Monoclinic MgCu2SiS2TeSe from first principles

This crystal was derived from MgCu2SiS2Se2 (Fmm2) by replacing 50% of the Se by Te in an ordered pattern, then rearranging the Si and Cu atoms into a pattern of space group Cc.

Method
VASP relaxed the cell in r2SCAN, with PBE PAW potentials (Mg, Si, S, Cu, Se, Te), a 500 eV cutoff, Gaussian smearing of 0.1 eV. A copy was also relaxed with PBEsol (VASP) and the machine-learned potential PET-OMat-S.

Computing times, on virtual CPUs of a shared Intel Xeon server
Method | k-points | One run
r2SCAN (VASP) | 5×5×4 | not given
r2SCAN (GPAW) | 5×5×4 | 23 min on 8 CPUs
PBEsol (VASP) | 5×5×4 | not given
r2SCAN-L (VASP) | 5×5×4 | not given
HSE06 (VASP) | 3×3×2 | not given
PET-OMat-S | n/a | under 1 s on 1 CPU
One run is the wall time to compute the 16-atom cell from scratch, at fixed geometry with those k-points, plus any analysis of its bands, orbitals and charges, which differs between methods.

The formation energy's elemental references include the S8 molecule. The density of states is a broadened average over interpolated bands, and can be 20% or more from the value at the Fermi level itself.

Properties
Property | r2SCAN | PBEsol | PET-OMat-S
Formation energy (eV/atom) | −0.503 | −0.412 | −0.406
Volume per atom (Å³) | 21.78 | 21.35 | 22.30
Density of states within 0.4 eV of E_F (states/eV per atom) | 0.38 | 0.38 | n/a

It has no band gap in r2SCAN.

Stability
At 0 K, PET-OMat-S finds it unstable, with imaginary vibration at the zone centre (down to 56i cm⁻¹). In r2SCAN another ordering, of space group Cm, lies 139 meV/atom lower.

Structure
{"space_group": "Cc (No. 9)", "abc_angstrom": [10.838, 7.881, 8.159], "angles": [90, 90.4, 90], "sites": [["Mg", "4a", 0.0279, 0.2355, 0.5211], ["Cu", "4a", 0.0261, 0.2452, 0.9882], ["S", "4a", 0.1534, 0.5084, 0.4986], ["S", "4a", 0.1453, 0.0153, 0.9954], ["Si", "4a", 0.2575, 0.4926, 0.2492], ["Cu", "4a", 0.2293, 0.0083, 0.2466], ["Te", "4a", 0.3854, 0.241, 0.7391], ["Se", "4a", 0.3757, 0.2506, 0.2618]]}